Relaxed structures: La3PSe2

In La3PSe2, a fraction x of the Se atoms was replaced by S. Every composition used one cell of 12 atoms with 4 of these sites, and the atoms and the lattice relaxed.

La3PSe2 (C2/m), relaxed in r2SCAN:
{"group": "C2/m", "cell": {"a": 7.444, "b": 12.989, "c": 4.292, "beta": 125.18}, "sites": [["La", "2a", 0, 0, 0], ["La", "4g", 0, 0.3434, 0], ["P", "2d", 0, 0.5, 0.5], ["Se", "4h", 0, 0.169, 0.5]]}

La3PSe2 (C2/m), relaxed in PBEsol:
{"group": "C2/m", "cell": {"a": 7.341, "b": 12.786, "c": 4.235, "beta": 125.2}, "sites": [["La", "2a", 0, 0, 0], ["La", "4g", 0, 0.3421, 0], ["P", "2d", 0, 0.5, 0.5], ["Se", "4h", 0, 0.1688, 0.5]]}

La3PSe2 (C2/m), relaxed in r2SCAN+D4:
{"group": "C2/m", "cell": {"a": 7.423, "b": 12.948, "c": 4.28, "beta": 125.18}, "sites": [["La", "2a", 0, 0, 0], ["La", "4g", 0, 0.3432, 0], ["P", "2d", 0, 0.5, 0.5], ["Se", "4h", 0, 0.169, 0.5]]}

La3PSe2 (C2/m), relaxed in HSEsol:
{"group": "C2/m", "cell": {"a": 7.348, "b": 12.82, "c": 4.238, "beta": 125.17}, "sites": [["La", "2a", 0, 0, 0], ["La", "4g", 0, 0.3431, 0], ["P", "2d", 0, 0.5, 0.5], ["Se", "4h", 0, 0.169, 0.5]]}

La3PSe2 (C2/m), relaxed in HSE06:
{"group": "C2/m", "cell": {"a": 7.407, "b": 12.943, "c": 4.271, "beta": 125.17}, "sites": [["La", "2a", 0, 0, 0], ["La", "4g", 0, 0.3441, 0], ["P", "2d", 0, 0.5, 0.5], ["Se", "4h", 0, 0.1691, 0.5]]}

La6P2Se3S (C2), relaxed in PBEsol:
{"group": "C2", "cell": {"a": 7.303, "b": 12.693, "c": 7.307, "beta": 109.49}, "sites": [["La", "4c", 0.2445, 0.4082, 0.7537], ["La", "4c", 0.2455, 0.2531, 0.2459], ["La", "4c", 0.2456, 0.5888, 0.246], ["P", "2a", 0, 0.7503, 0], ["P", "2b", 0, 0.2482, 0.5], ["S", "2a", 0, 0.418, 0], ["Se", "2a", 0, 0.0809, 0], ["Se", "2b", 0, 0.5836, 0.5], ["Se", "2b", 0, 0.9188, 0.5]]}

La6P2Se3S (C2), relaxed in r2SCAN+D4:
{"group": "C2", "cell": {"a": 7.384, "b": 12.851, "c": 7.388, "beta": 109.53}, "sites": [["La", "4c", 0.2447, 0.4072, 0.7538], ["La", "4c", 0.2456, 0.253, 0.246], ["La", "4c", 0.2458, 0.59, 0.2462], ["P", "2a", 0, 0.7502, 0], ["P", "2b", 0, 0.2485, 0.5], ["S", "2a", 0, 0.4181, 0], ["Se", "2a", 0, 0.0807, 0], ["Se", "2b", 0, 0.5832, 0.5], ["Se", "2b", 0, 0.9189, 0.5]]}

La3PSeS (C2), relaxed in r2SCAN:
{"group": "C2", "cell": {"a": 7.368, "b": 12.803, "c": 4.25, "beta": 125.21}, "sites": [["La", "2a", 0, 0.0061, 0], ["La", "2a", 0, 0.3369, 0], ["La", "2a", 0, 0.6574, 0], ["P", "2b", 0, 0.4985, 0.5], ["S", "2b", 0, 0.1681, 0.5], ["Se", "2b", 0, 0.833, 0.5]]}

La3PSeS (C2), relaxed in PBEsol:
{"group": "C2", "cell": {"a": 7.264, "b": 12.608, "c": 4.193, "beta": 125.22}, "sites": [["La", "2a", 0, 0.0062, 0], ["La", "2a", 0, 0.3355, 0], ["La", "2a", 0, 0.6585, 0], ["P", "2b", 0, 0.4983, 0.5], ["S", "2b", 0, 0.1681, 0.5], ["Se", "2b", 0, 0.8334, 0.5]]}

La3PSeS (C2), relaxed in r2SCAN+D4:
{"group": "C2", "cell": {"a": 7.346, "b": 12.762, "c": 4.238, "beta": 125.2}, "sites": [["La", "2a", 0, 0.0061, 0], ["La", "2a", 0, 0.3367, 0], ["La", "2a", 0, 0.6576, 0], ["P", "2b", 0, 0.4985, 0.5], ["S", "2b", 0, 0.1682, 0.5], ["Se", "2b", 0, 0.8331, 0.5]]}

La3PSeS (C2), relaxed in HSEsol:
{"group": "C2", "cell": {"a": 7.272, "b": 12.634, "c": 4.197, "beta": 125.19}, "sites": [["La", "2a", 0, 0.0061, 0], ["La", "2a", 0, 0.3364, 0], ["La", "2a", 0, 0.6578, 0], ["P", "2b", 0, 0.4984, 0.5], ["S", "2b", 0, 0.1681, 0.5], ["Se", "2b", 0, 0.8332, 0.5]]}

La3PSeS (C2), relaxed in HSE06:
{"group": "C2", "cell": {"a": 7.33, "b": 12.748, "c": 4.23, "beta": 125.18}, "sites": [["La", "2a", 0, 0.0061, 0], ["La", "2a", 0, 0.3374, 0], ["La", "2a", 0, 0.6569, 0], ["P", "2b", 0, 0.4984, 0.5], ["S", "2b", 0, 0.1681, 0.5], ["Se", "2b", 0, 0.833, 0.5]]}

La6P2SeS3 (C2), relaxed in PBEsol:
{"group": "C2", "cell": {"a": 7.223, "b": 12.517, "c": 7.227, "beta": 109.39}, "sites": [["La", "4c", 0.2447, 0.5853, 0.2538], ["La", "4c", 0.2457, 0.7532, 0.7461], ["La", "4c", 0.2457, 0.4116, 0.7463], ["P", "2a", 0, 0.7501, 0], ["P", "2b", 0, 0.248, 0.5], ["S", "2a", 0, 0.4161, 0], ["S", "2b", 0, 0.5838, 0.5], ["S", "2b", 0, 0.9184, 0.5], ["Se", "2a", 0, 0.0833, 0]]}

La6P2SeS3 (C2), relaxed in r2SCAN+D4:
{"group": "C2", "cell": {"a": 7.304, "b": 12.669, "c": 7.307, "beta": 109.43}, "sites": [["La", "4c", 0.2449, 0.5865, 0.2539], ["La", "4c", 0.2458, 0.7531, 0.7462], ["La", "4c", 0.2458, 0.4106, 0.7465], ["P", "2a", 0, 0.7501, 0], ["P", "2b", 0, 0.2482, 0.5], ["S", "2a", 0, 0.4165, 0], ["S", "2b", 0, 0.5835, 0.5], ["S", "2b", 0, 0.9185, 0.5], ["Se", "2a", 0, 0.083, 0]]}

La3PS2 (C2/m), relaxed in r2SCAN:
{"group": "C2/m", "cell": {"a": 7.284, "b": 12.623, "c": 4.21, "beta": 125.28}, "sites": [["La", "2a", 0, 0, 0], ["La", "4g", 0, 0.3365, 0], ["P", "2d", 0, 0.5, 0.5], ["S", "4h", 0, 0.1667, 0.5]]}

La3PS2 (C2/m), relaxed in PBEsol:
{"group": "C2/m", "cell": {"a": 7.182, "b": 12.432, "c": 4.153, "beta": 125.29}, "sites": [["La", "2a", 0, 0, 0], ["La", "4g", 0, 0.3352, 0], ["P", "2d", 0, 0.5, 0.5], ["S", "4h", 0, 0.1664, 0.5]]}

La3PS2 (C2/m), relaxed in r2SCAN+D4:
{"group": "C2/m", "cell": {"a": 7.262, "b": 12.582, "c": 4.198, "beta": 125.28}, "sites": [["La", "2a", 0, 0, 0], ["La", "4g", 0, 0.3363, 0], ["P", "2d", 0, 0.5, 0.5], ["S", "4h", 0, 0.1667, 0.5]]}

La3PS2 (C2/m), relaxed in HSEsol:
{"group": "C2/m", "cell": {"a": 7.191, "b": 12.457, "c": 4.158, "beta": 125.27}, "sites": [["La", "2a", 0, 0, 0], ["La", "4g", 0, 0.336, 0], ["P", "2d", 0, 0.5, 0.5], ["S", "4h", 0, 0.1666, 0.5]]}
